Mg2CdHgSe4 (Cm)

This crystal was derived from MgCdSe2 (Cm) by replacing 50% of the Cd by Hg in an ordered pattern.

The geometry is from r2SCAN (VASP, 450 eV cutoff) under symmetry constraints. Values from the hybrid HSE06 (VASP) and PBEsol (GPAW) follow a separate relaxation.

Computing times, on virtual CPUs of a shared Intel Xeon server
Method | k-points | One run
r2SCAN (VASP) | 7×7×4 | not given
PBEsol (GPAW) | 7×7×4 | 4.8 min on 2 CPUs
GLLB-SC (GPAW) | 7×7×4 | 4.3 min on 2 CPUs
sX-LDA (VASP) | 4×4×2 | not given
HSE06 (VASP) | 4×4×2 | not given
One run is the wall time to compute the 8-atom cell from scratch, at fixed geometry with those k-points, plus any analysis of its bands, orbitals and charges, which differs between methods. Semilocal runs correct the energies, forces and stresses of HSE06 (VASP) for a coarse k-mesh, and a single run's time leaves them out.

Spin-orbit coupling is left out of the properties listed below, though the crystal holds Hg. The HSE06 k-mesh is coarse, which can put its gap about 0.05 eV off.

Property | Method and value
Band gap (eV) | r2SCAN gives 1.42, HSE06 gives 1.88, PBEsol gives 0.96
Formation energy (eV/atom) | r2SCAN gives −0.976, HSE06 gives −0.969, PBEsol gives −0.800
Volume per atom (Å³) | r2SCAN gives 27.66, HSE06 gives 27.71, PBEsol gives 27.28
Bulk modulus (GPa) | r2SCAN gives 50, PBEsol gives 49
Harmonic-mean electron mass (m_e) | r2SCAN gives 0.152, HSE06 gives 0.154
Harmonic-mean hole mass (m_e) | r2SCAN gives 0.39, HSE06 gives 0.40

In r2SCAN the gap is direct; the valence edge is mainly Se p; the conduction edge is mainly Se s and Hg s.

At 0 K, PBEsol finds no imaginary vibration at the zone centre.

The crystal is monoclinic (Cm). Its primitive cell in POSCAR format:
Mg2CdHgSe4
1.0
7.0976 -2.1468 -0.0038
7.0976 2.1468 -0.0038
-1.3043 0 7.2617
Mg Se Hg Cd
2 4 1 1
Direct
0.9993 0.9993 0.0022
0.2535 0.2535 0.7532
0.0698 0.0698 0.7039
0.3106 0.3106 0.4421
0.5594 0.5594 0.1771
0.8157 0.8157 0.9279
0.5027 0.5027 0.5048
0.75 0.75 0.2442